Relaxed structures: Cs2LaLuS4

One point defect at a time was put into Cs2LaLuS4: La vacancy; H interstitial; O interstitial. The perfect cell has 32 atoms. Its lattice was held, and the atoms relaxed.

A neutral La vacancy in Cs2LaLuS4 (P-3m1), 32-atom cell, spin-polarized, relaxed in r2SCAN:
{"group": "P-3m1", "cell": {"a": 8.328, "c": 16.134}, "sites": [["Cs", "2d", "1/3", "2/3", 0.2686], ["Cs", "6i", 0.1667, 0.3333, 0.7442], ["La", "3e", 0, 0.5, 0], ["Lu", "1b", 0, 0, 0.5], ["Lu", "3f", 0, 0.5, 0.5], ["S", "2d", "1/3", "2/3", 0.5853], ["S", "2d", "1/3", "2/3", 0.901], ["S", "6i", 0.1661, 0.3321, 0.4157], ["S", "6i", 0.1815, 0.3631, 0.1066]]}

A neutral La vacancy in Cs2LaLuS4 (P-3m1), 32-atom cell, spin-polarized, relaxed in PBEsol:
{"group": "P-3m1", "cell": {"a": 8.231, "c": 15.843}, "sites": [["Cs", "2d", "1/3", "2/3", 0.2677], ["Cs", "6i", 0.1664, 0.3328, 0.7453], ["La", "3e", 0, 0.5, 0], ["Lu", "1b", 0, 0, 0.5], ["Lu", "3f", 0, 0.5, 0.5], ["S", "2d", "1/3", "2/3", 0.5864], ["S", "2d", "1/3", "2/3", 0.8999], ["S", "6i", 0.166, 0.332, 0.4148], ["S", "6i", 0.1828, 0.3655, 0.1076]]}

A neutral La vacancy in Cs2LaLuS4 (P-3m1), 32-atom cell, spin-polarized, relaxed in r2SCAN+rVV10:
{"group": "P-3m1", "cell": {"a": 8.273, "c": 16.048}, "sites": [["Cs", "2d", "1/3", "2/3", 0.2671], ["Cs", "6i", 0.1667, 0.3334, 0.7439], ["La", "3e", 0, 0.5, 0], ["Lu", "1b", 0, 0, 0.5], ["Lu", "3f", 0, 0.5, 0.5], ["S", "2d", "1/3", "2/3", 0.5859], ["S", "2d", "1/3", "2/3", 0.9], ["S", "6i", 0.1661, 0.3323, 0.4149], ["S", "6i", 0.179, 0.3579, 0.1065]]}

A neutral H interstitial in Cs2LaLuS4 (P-3m1), 32-atom cell, spin-polarized, relaxed in r2SCAN:
33
Lattice="4.1639 -7.2121 0 4.1639 7.2121 0 0 0 16.1343" pbc="T T T"
S 6.21 1.138 1.517
S 2.054 1.186 1.517
S 4.09 4.809 1.517
S 4.2 -2.383 1.602
H 2.893 -3.138 2.118
Cs 4.174 2.41 4.041
Cs 4.155 -4.856 4.095
Cs 2.036 -1.186 4.095
Cs 6.247 -1.201 4.11
S 4.142 -2.417 6.624
S 2.066 1.193 6.633
S 6.226 1.191 6.633
S 4.145 4.797 6.633
Lu 6.226 -3.618 8.003
Lu 4.143 -0.011 8.003
Lu 8.308 -0.011 8.009
Lu 6.225 3.594 8.001
S 4.143 -4.82 9.377
S 2.061 -1.214 9.377
S 6.224 -1.215 9.378
S 4.142 2.391 9.378
Cs 4.126 -2.426 11.923
Cs 2.051 1.184 11.925
Cs 6.22 1.191 11.919
Cs 4.142 4.791 11.919
S 6.201 -1.228 14.439
S 4.117 -4.817 14.472
S 2.051 -1.238 14.472
S 4.14 2.39 14.464
La 6.22 -3.633 16.031
La 4.128 -0.009 16.031
La 8.288 -0.023 16.052
La 6.191 3.575 16.107

A neutral H interstitial in Cs2LaLuS4 (P-3m1), 32-atom cell, spin-polarized, relaxed in r2SCAN+rVV10:
33
Lattice="4.1363 -7.1642 0 4.1363 7.1642 0 0 0 16.0479" pbc="T T T"
S 6.17 1.133 1.525
S 2.041 1.178 1.526
S 4.066 4.777 1.525
S 4.168 -2.37 1.608
H 2.865 -3.122 2.121
Cs 4.144 2.393 4.025
Cs 4.129 -4.826 4.076
Cs 2.021 -1.175 4.076
Cs 6.207 -1.193 4.089
S 4.114 -2.401 6.576
S 2.053 1.185 6.587
S 6.185 1.183 6.587
S 4.117 4.765 6.587
Lu 6.185 -3.594 7.959
Lu 4.116 -0.011 7.959
Lu 8.253 -0.011 7.966
Lu 6.184 3.571 7.957
S 4.116 -4.788 9.336
S 2.048 -1.206 9.336
S 6.183 -1.207 9.337
S 4.115 2.376 9.337
Cs 4.099 -2.409 11.854
Cs 2.038 1.176 11.858
Cs 6.178 1.184 11.853
Cs 4.115 4.758 11.853
S 6.161 -1.219 14.347
S 4.09 -4.785 14.377
S 2.037 -1.23 14.377
S 4.112 2.374 14.372
La 6.177 -3.608 15.948
La 4.1 -0.011 15.948
La 8.234 -0.022 15.966
La 6.15 3.551 16.015

A neutral O interstitial in Cs2LaLuS4 (P-3m1), 32-atom cell, relaxed in r2SCAN:
33
Lattice="4.1639 -7.2121 0 4.1639 7.2121 0 0 0 16.1343" pbc="T T T"
La 4.115 -7.102 0.006
La 2.09 -3.595 0.006
O 3.235 -5.272 1.308
S 4.192 -2.226 1.532
S 2.187 1.247 1.532
S 4.166 4.882 1.576
S 5.982 1.123 1.721
Cs 4.106 -4.768 4.06
Cs 2.085 -1.127 4.083
Cs 6.22 -1.235 4.179
Cs 4.059 2.508 4.179
S 6.204 1.251 6.645
S 4.122 -2.365 6.655
S 2.032 1.255 6.655
S 4.135 4.864 6.67
Lu 6.203 -3.558 8.038
Lu 4.123 0.049 8.027
Lu 8.289 0.054 8.028
Lu 6.21 3.655 8.028
S 4.128 -4.756 9.402
S 2.044 -1.151 9.397
S 6.203 -1.148 9.396
S 4.126 2.449 9.396
Cs 4.126 -2.343 11.939
Cs 2.053 1.247 11.939
Cs 6.234 1.268 11.943
Cs 4.118 4.854 11.94
S 4.179 -4.726 14.431
S 1.973 -1.192 14.482
S 6.256 -1.131 14.475
S 4.168 2.487 14.475
La 4.056 0.011 15.906
La 6.237 -3.538 16.101

A neutral O interstitial in Cs2LaLuS4 (P-3m1), 32-atom cell, relaxed in PBEsol:
33
Lattice="4.1156 -7.1285 0 4.1156 7.1285 0 0 0 15.8425" pbc="T T T"
La 4.059 -7.02 0.011
La 2.061 -3.559 0.011
O 3.216 -5.199 1.319
S 4.145 -2.189 1.513
S 2.172 1.228 1.513
S 4.114 4.823 1.56
S 5.903 1.104 1.681
Cs 4.069 -4.707 4.009
Cs 2.064 -1.113 4.004
Cs 6.149 -1.216 4.098
Cs 4.017 2.477 4.098
S 4.076 -2.335 6.519
S 2.011 1.241 6.519
S 6.134 1.237 6.508
S 4.089 4.809 6.532
Lu 6.134 -3.515 7.893
Lu 4.077 0.049 7.881
Lu 8.193 0.053 7.883
Lu 6.138 3.613 7.883
S 4.081 -4.7 9.248
S 2.021 -1.138 9.242
S 6.132 -1.134 9.242
S 4.079 2.421 9.242
Cs 4.074 -2.318 11.723
Cs 2.025 1.231 11.723
Cs 6.16 1.253 11.727
Cs 4.068 4.797 11.723
S 4.125 -4.675 14.16
S 1.933 -1.188 14.21
S 6.188 -1.125 14.198
S 4.115 2.465 14.198
La 4.005 0.008 15.598
La 6.161 -3.499 15.81

A neutral O interstitial in Cs2LaLuS4 (P-3m1), 32-atom cell, relaxed in r2SCAN+rVV10:
33
Lattice="4.1363 -7.1642 0 4.1363 7.1642 0 0 0 16.0479" pbc="T T T"
La 4.085 -7.058 0.007
La 2.072 -3.571 0.007
O 3.227 -5.229 1.316
S 4.163 -2.204 1.54
S 2.178 1.234 1.54
S 4.136 4.848 1.584
S 5.944 1.116 1.714
Cs 4.083 -4.734 4.046
Cs 2.071 -1.12 4.066
Cs 6.18 -1.225 4.156
Cs 4.035 2.491 4.156
S 4.095 -2.349 6.609
S 2.019 1.247 6.609
S 6.164 1.243 6.598
S 4.109 4.833 6.625
Lu 6.163 -3.534 7.994
Lu 4.096 0.049 7.983
Lu 8.234 0.054 7.985
Lu 6.169 3.63 7.985
S 4.101 -4.724 9.362
S 2.031 -1.143 9.356
S 6.161 -1.14 9.355
S 4.099 2.432 9.355
Cs 4.097 -2.327 11.873
Cs 2.038 1.238 11.873
Cs 6.19 1.258 11.876
Cs 4.088 4.821 11.869
S 4.147 -4.698 14.342
S 1.954 -1.187 14.388
S 6.216 -1.129 14.381
S 4.136 2.474 14.381
La 4.03 0.011 15.813
La 6.19 -3.518 16.019
